Relaxed structures: Pb2ZrTiO6

The crystal structure of Pb2ZrTiO6 was changed from I4mm to R3m or P4mm. The composition was held, and the atoms and the lattice relaxed within each structure's symmetry.

Pb2ZrTiO6 (I4mm), relaxed in PBE (SIESTA):
{"group": "I4mm", "cell": {"a": 5.733, "c": 8.503}, "sites": [["O", "2a", 0, 0, 0.0145], ["O", "2a", 0, 0, 0.4986], ["O", "8c", 0.2427, 0.2427, 0.2483], ["Pb", "4b", 0, 0.5, 0.0576], ["Ti", "2a", 0, 0, 0.2839], ["Zr", "2a", 0, 0, 0.7849]]}

Pb2ZrTiO6 (P4mm), relaxed in PBE (SIESTA):
{"group": "P4mm", "cell": {"a": 5.7, "c": 4.379}, "sites": [["O", "1a", 0, 0, 0.1374], ["O", "1b", 0.5, 0.5, 0.0966], ["O", "4d", 0.2419, 0.2419, 0.6306], ["Pb", "2c", 0, 0.5, 0.9958], ["Ti", "1a", 0, 0, 0.5393], ["Zr", "1b", 0.5, 0.5, 0.5516]]}
